Tetragonal PtPdSi4 from first principles

PtPdSi4 was modelled from PtPdSn4 (P4/mmm) by replacing Sn by Si.

We optimised the atoms and lattice with plane-wave PBEsol in our DFT code, keeping the symmetry. For comparison we relaxed it with the hybrid HSE06 (our DFT code), the machine-learned potential PET-OMAD-S and r2SCAN (VASP).

Computing times, on virtual CPUs of a shared AMD EPYC server
Method | k-points | One run
PBEsol (our DFT code) | 9×9×6 | 22 s on 1 CPU
r2SCAN (VASP) | 9×9×6 | not given
HSE06 (our DFT code) | 7×7×5 | 41 s on 2 CPUs
PET-OMAD-S | n/a | under 1 s on 1 CPU
One run is the wall time to compute the 6-atom cell from scratch, at fixed geometry with those k-points, plus any analysis of its bands, orbitals and charges, which differs between methods.

PBEsol: This metal's shear constants change too much with the k-mesh or smearing to give. HSE06 tends to make a metal's bands too wide and its moments too large, so a GGA is often nearer to measurement. The density of states is a broadened average over interpolated bands, and can be 20% or more from the value at the Fermi level itself.

The crystal is tetragonal (P4/mmm). Its primitive cell in extended XYZ format, in Å:
6
Lattice="4.096 0 0 0 4.096 0 0 0 5.6825" pbc="T T T"
Pd 0 0 0
Si 0 2.048 1.41
Si 0 2.048 4.273
Si 2.048 0 1.41
Si 2.048 0 4.273
Pt 2.048 2.048 2.841

Property | Method and value
Formation energy (eV/atom) | PBEsol gives −0.389, HSE06 gives −0.356, PET-OMAD-S gives −0.388, r2SCAN gives −0.281
Volume per atom (Å³) | PBEsol gives 15.89, HSE06 gives 15.81, PET-OMAD-S gives 15.87, r2SCAN gives 15.97
Bulk modulus (GPa) | PBEsol gives 152, HSE06 gives 153, PET-OMAD-S gives 140
Density of states at E_F (states/eV per atom) | PBEsol gives 0.31, HSE06 gives 0.23, r2SCAN gives 0.23
Highest phonon at Γ (cm⁻¹) | PBEsol gives 387, HSE06 gives 415, PET-OMAD-S gives 352, r2SCAN gives 401

It has no band gap in PBEsol, and the states at the Fermi level are mainly Si p and Si s. It has none in HSE06 either.

At 0 K, PBEsol finds no imaginary vibration at the zone centre.